Crystal record: TaV2C (Cmcm)

This crystal was built from NbV2C (Cmcm) by replacing Nb by Ta.

The geometry is from r2SCAN (our DFT code, 500 eV cutoff) under symmetry constraints. Values from the hybrid HSE06 (our DFT code) and PBEsol (our DFT code) follow a separate relaxation.

Computing times, on virtual CPUs of a shared AMD EPYC server
Method | k-points | One run
r2SCAN (our DFT code) | 12×12×5 | 54 s on 1 CPU
r2SCAN (VASP) | 12×12×5 | not given
PBEsol (our DFT code) | 12×12×5 | 37 s on 1 CPU
LAK (VASP) | 12×12×5 | not given
HSE06 (our DFT code) | 10×10×4 | 45 s on 6 CPUs
PBEsol+DMFT (w2dynamics) | 12×12×6 | not given
One run is the wall time to compute the 8-atom cell from scratch, at fixed geometry with those k-points, plus any analysis of its bands, orbitals and charges, which differs between methods. DMFT's k-points and times are for primitive cells, which can have fewer atoms, and one run covers its bands and all the iterations of its loop.

The formation energy's elemental references include diamond-cubic C. HSE06 tends to make a metal's bands too wide and its moments too large, so a GGA is often nearer to measurement. The density of states is a broadened average over interpolated bands, and can be 20% or more from the value at the Fermi level itself.

The crystal is orthorhombic (Cmcm). Its primitive cell in JSON:
{"lattice_angstrom": [[1.5383, -4.4156, 0.0], [1.5383, 4.4156, 0.0], [0.0, 0.0, 6.9393]], "species": ["C", "C", "V", "V", "V", "V", "Ta", "Ta"], "fractional": [[0.2421, 0.7579, 0.25], [0.7579, 0.2421, 0.75], [0.6567, 0.3433, 0.0565], [0.3433, 0.6567, 0.9435], [0.3433, 0.6567, 0.5565], [0.6567, 0.3433, 0.4435], [0.9559, 0.0441, 0.25], [0.0441, 0.9559, 0.75]]}

Property | Method and value
Formation energy (eV/atom) | r2SCAN gives −0.467, HSE06 gives −0.545, PBEsol gives −0.434
Volume per atom (Å³) | r2SCAN gives 11.78, HSE06 gives 11.65, PBEsol gives 11.57
Bulk modulus (GPa) | HSE06 gives 283, PBEsol gives 275
Density of states at E_F (states/eV per atom) | r2SCAN gives 0.38, HSE06 gives 0.25, PBEsol gives 0.44
Shear modulus (GPa) | HSE06 gives 177, PBEsol gives 163

It has no band gap in r2SCAN, and the states at the Fermi level are mainly V d. It has none in HSE06 either. The machine-learned potential SevenNet-l3i5 disagrees on the shear modulus, giving 68 GPa. Dynamical mean-field theory (PBEsol+DMFT in w2dynamics; U = 4.9 eV and J = 0.64 eV on V d) describes the paramagnet at 600 K. Such results depend on U and J. The paramagnet is a Fermi liquid. It has a mass enhancement of 1.2 and no large unscreened d moment.

At 0 K, r2SCAN finds no imaginary vibration at the zone centre.